Hexagonal K2PbZnAs2 from first principles

This crystal was modelled from K2HgZnAs2 (P-6m2; itself made from KHgAs by substitution) by replacing Hg by Pb.

The geometry is from PBEsol (our DFT code, 420 eV cutoff) under symmetry constraints. Values from the machine-learned potential PET-OMat-S, r2SCAN (our DFT code) and PBE+D3 (Quantum ESPRESSO) follow a separate relaxation.

Computing times, on virtual CPUs of a shared Intel Xeon (Granite Rapids) server
Method | k-points | One run
PBEsol (our DFT code) | 10×10×4 | 85 s on 1 CPU
PBE+D3 (Quantum ESPRESSO) | 10×10×4 | not given
r2SCAN (our DFT code) | 10×10×4 | 69 s on 1 CPU
HSEsol (our DFT code) | 6×6×2 | 2.9 min on 2 CPUs
PET-OMat-S | n/a | under 1 s on 1 CPU
One run is the wall time to compute the 6-atom cell from scratch, at fixed geometry with those k-points, plus any analysis of its bands, orbitals and charges, which differs between methods.

A machine-learned potential finds that this structure, once disturbed, distorts and gains at least 116 meV per atom. The density of states is a broadened average over interpolated bands, and can be 20% or more from the value at the Fermi level itself. PBEsol: This metal's shear constants change too much with the k-mesh or smearing to give.

Property | Method and value
Formation energy (eV/atom) | PBEsol gives −0.164, PET-OMat-S gives −0.243, r2SCAN gives −0.298, PBE+D3 gives −0.213
Volume per atom (Å³) | PBEsol gives 30.84, PET-OMat-S gives 33.31, r2SCAN gives 31.51, PBE+D3 gives 31.60
Density of states at E_F (states/eV per atom) | PBEsol gives 0.38, r2SCAN gives 0.37, PBE+D3 gives 0.39

It has no band gap in PBEsol, and the states at the Fermi level are mainly Pb p and As p. With 13×13×5 k-points in place of 10×10×4, PBEsol gives a density of states at E_F of 0.43 states/eV per atom.

At 0 K, PBEsol finds it unstable against strain.

Hexagonal, P-6m2 (No. 187), with a = 4.626 Å, c = 9.983 Å
K 2g (0, 0, 0.265)
Zn 1d (1/3, 2/3, 1/2)
As 1f (2/3, 1/3, 1/2), 1c (1/3, 2/3, 0)
Pb 1e (2/3, 1/3, 0)